Orthorhombic La4NiPdN4 from first principles

La4NiPdN4 was modelled from La2NiN2 (I4/mmm) by replacing 50% of the Ni by Pd in an ordered pattern.

Structure relaxed by r2SCAN in the program VASP. Relaxed separately: PBEsol (VASP) and the machine-learned potential PET-OMat-S.

Computing times, on virtual CPUs of a shared Intel Xeon server
Method | k-points | One run
r2SCAN (VASP) | 6×6×6 | not given
PBEsol (VASP) | 6×6×6 | not given
rSCAN (VASP) | 6×6×6 | not given
HSE06 (VASP) | 3×3×3 | not given
PET-OMat-S | n/a | under 1 s on 1 CPU
PBEsol+DMFT (w2dynamics) | 6×8×8 | 15 min on 8 CPUs
One run is the wall time to compute the 10-atom cell from scratch, at fixed geometry with those k-points, plus any analysis of its bands, orbitals and charges, which differs between methods. DMFT's k-points and times are for primitive cells, which can have fewer atoms, and one run covers its bands and all the iterations of its loop.

The properties listed below are for a state with no moment on Ni. The density of states is a broadened average over interpolated bands, and can be 20% or more from the value at the Fermi level itself.

The crystal is orthorhombic (Cmmm). Its primitive cell in extended XYZ format, in Å:
10
Lattice="3.7424 3.7424 0 3.738 -3.738 0 -1.8712 -1.8712 -6.2453" pbc="T T T"
N 1.871 1.871 -4.161
N 1.869 -1.869 -4.336
N 3.74 0.002 -1.909
N 0 0 -2.084
Pd 0 0 0
Ni 3.74 0.002 0
La 1.871 1.871 -1.836
La 1.869 -1.869 -1.875
La 3.74 0.002 -4.37
La 0 0 -4.41

Formation energy (eV/atom): r2SCAN gives −1.349, PBEsol gives −1.248, PET-OMat-S gives −1.196
Volume per atom (Å³): r2SCAN gives 17.47, PBEsol gives 16.94, PET-OMat-S gives 17.57
Bulk modulus (GPa): r2SCAN gives 118, PBEsol gives 122, PET-OMat-S gives 106
Density of states within 0.4 eV of E_F (states/eV per atom): r2SCAN gives 0.29, PBEsol gives 0.35
Shear modulus (GPa): r2SCAN gives 54, PBEsol gives 56, PET-OMat-S gives 46

It has no band gap in r2SCAN, and the states at the Fermi level are mainly Ni d and N p. Dynamical mean-field theory (PBEsol+DMFT in w2dynamics; U = 8.9 eV and J = 0.93 eV on Ni d; a static U of 6 eV on N p; no 4f states) describes the paramagnet at 600 K. Such results depend on U and J, and some true Mott insulators stay metals. The paramagnet is a Fermi liquid. It has a mass enhancement of 1.0 and no large unscreened d moment.

At 0 K, PET-OMat-S finds no imaginary vibration in a supercell of 80 atoms. Its r2SCAN energy of mixing from La2NiN2 and La2PdN2 in the I4/mmm structure is +11 meV/atom.